Relaxed structures: SbCl5

In SbCl5, every Sb atom was replaced by As, Nb or Bi. Each began in the structure of SbCl5, and the atoms and the lattice relaxed within its symmetry.

SbCl5 (P63/mmc), relaxed in LDA (VASP):
{"group": "P6_3/mmc", "cell": {"a": 7.127, "c": 7.652}, "sites": [["Cl", "4f", "1/3", "2/3", 0.5579], ["Cl", "6h", 0.1465, 0.293, 0.25], ["Sb", "2c", "1/3", "2/3", 0.25]]}

AsCl5 (P63/mmc), relaxed in rev-vdW-DF2 (Quantum ESPRESSO):
{"group": "P6_3/mmc", "cell": {"a": 7.145, "c": 7.618}, "sites": [["As", "2c", "1/3", "2/3", 0.25], ["Cl", "4f", "1/3", "2/3", 0.5457], ["Cl", "6h", 0.1574, 0.3147, 0.25]]}

AsCl5 (P63/mmc), relaxed in r2SCAN+D3(BJ) (VASP):
{"group": "P6_3/mmc", "cell": {"a": 7.092, "c": 7.603}, "sites": [["As", "2c", "1/3", "2/3", 0.25], ["Cl", "4f", "1/3", "2/3", 0.5433], ["Cl", "6h", 0.1585, 0.317, 0.25]]}

AsCl5 (P63/mmc), relaxed in LDA (VASP):
{"group": "P6_3/mmc", "cell": {"a": 6.864, "c": 7.352}, "sites": [["As", "2c", "1/3", "2/3", 0.25], ["Cl", "4f", "1/3", "2/3", 0.5529], ["Cl", "6h", 0.1521, 0.3042, 0.25]]}

NbCl5 (P63/mmc), unstable to distortion according to a learned potential, relaxed in HSE06+D3 (VASP) (doubtful: two programs disagree under rev-vdW-DF2):
{"group": "P6_3/mmc", "cell": {"a": 7.468, "c": 8.082}, "sites": [["Cl", "4f", "1/3", "2/3", 0.5361], ["Cl", "6h", 0.1591, 0.3181, 0.25], ["Nb", "2c", "1/3", "2/3", 0.25]]}

NbCl5 (P63/mmc), unstable to distortion according to a learned potential, relaxed in rev-vdW-DF2 (Quantum ESPRESSO) (doubtful: two programs disagree under rev-vdW-DF2):
{"group": "P6_3/mmc", "cell": {"a": 7.369, "c": 8.026}, "sites": [["Cl", "4f", "1/3", "2/3", 0.541], ["Cl", "6h", 0.1549, 0.3098, 0.25], ["Nb", "2c", "1/3", "2/3", 0.25]]}

NbCl5 (P63/mmc), unstable to distortion according to a learned potential, relaxed in r2SCAN+D3(BJ) (VASP) (doubtful: two programs disagree under rev-vdW-DF2):
{"group": "P6_3/mmc", "cell": {"a": 7.305, "c": 7.976}, "sites": [["Cl", "4f", "1/3", "2/3", 0.5417], ["Cl", "6h", 0.1545, 0.3089, 0.25], ["Nb", "2c", "1/3", "2/3", 0.25]]}

NbCl5 (P63/mmc), unstable to distortion according to a learned potential, relaxed in LDA (VASP):
{"group": "P6_3/mmc", "cell": {"a": 7.087, "c": 7.775}, "sites": [["Cl", "4f", "1/3", "2/3", 0.5465], ["Cl", "6h", 0.1502, 0.3003, 0.25], ["Nb", "2c", "1/3", "2/3", 0.25]]}

BiCl5 (P63/mmc), relaxed in HSE06+D3 (VASP) (doubtful: two programs disagree under rev-vdW-DF2):
{"group": "P6_3/mmc", "cell": {"a": 7.629, "c": 8.083}, "sites": [["Bi", "2c", "1/3", "2/3", 0.25], ["Cl", "4f", "1/3", "2/3", 0.5524], ["Cl", "6h", 0.1519, 0.3039, 0.25]]}

BiCl5 (P63/mmc), relaxed in rev-vdW-DF2 (Quantum ESPRESSO) (doubtful: two programs disagree under rev-vdW-DF2):
{"group": "P6_3/mmc", "cell": {"a": 7.472, "c": 7.894}, "sites": [["Bi", "2c", "1/3", "2/3", 0.25], ["Cl", "4f", "1/3", "2/3", 0.5683], ["Cl", "6h", 0.1434, 0.2867, 0.25]]}

BiCl5 (P63/mmc), relaxed in r2SCAN+D3(BJ) (VASP) (doubtful: two programs disagree under rev-vdW-DF2):
{"group": "P6_3/mmc", "cell": {"a": 7.448, "c": 7.938}, "sites": [["Bi", "2c", "1/3", "2/3", 0.25], ["Cl", "4f", "1/3", "2/3", 0.5607], ["Cl", "6h", 0.1461, 0.2922, 0.25]]}

BiCl5 (P63/mmc), relaxed in LDA (VASP):
{"group": "P6_3/mmc", "cell": {"a": 7.203, "c": 7.659}, "sites": [["Bi", "2c", "1/3", "2/3", 0.25], ["Cl", "4f", "1/3", "2/3", 0.5739], ["Cl", "6h", 0.139, 0.278, 0.25]]}

AsCl5 (P63/mmc), held on the lattice of SbCl5, relaxed in HSE06+D3 (VASP):
{"group": "P6_3/mmc", "cell": {"a": 7.551, "c": 8.035}, "sites": [["As", "2c", "1/3", "2/3", 0.25], ["Cl", "4f", "1/3", "2/3", 0.5264], ["Cl", "6h", 0.1697, 0.3394, 0.25]]}

AsCl5 (P63/mmc), held on the lattice of SbCl5, relaxed in rev-vdW-DF2 (Quantum ESPRESSO):
{"group": "P6_3/mmc", "cell": {"a": 7.407, "c": 7.917}, "sites": [["As", "2c", "1/3", "2/3", 0.25], ["Cl", "4f", "1/3", "2/3", 0.5352], ["Cl", "6h", 0.1634, 0.3268, 0.25]]}

AsCl5 (P63/mmc), held on the lattice of SbCl5, relaxed in r2SCAN+D3(BJ) (VASP):
{"group": "P6_3/mmc", "cell": {"a": 7.344, "c": 7.881}, "sites": [["As", "2c", "1/3", "2/3", 0.25], ["Cl", "4f", "1/3", "2/3", 0.5337], ["Cl", "6h", 0.1642, 0.3285, 0.25]]}

AsCl5 (P63/mmc), held on the lattice of SbCl5, relaxed in LDA (VASP):
{"group": "P6_3/mmc", "cell": {"a": 7.128, "c": 7.649}, "sites": [["As", "2c", "1/3", "2/3", 0.25], ["Cl", "4f", "1/3", "2/3", 0.5419], ["Cl", "6h", 0.1587, 0.3173, 0.25]]}
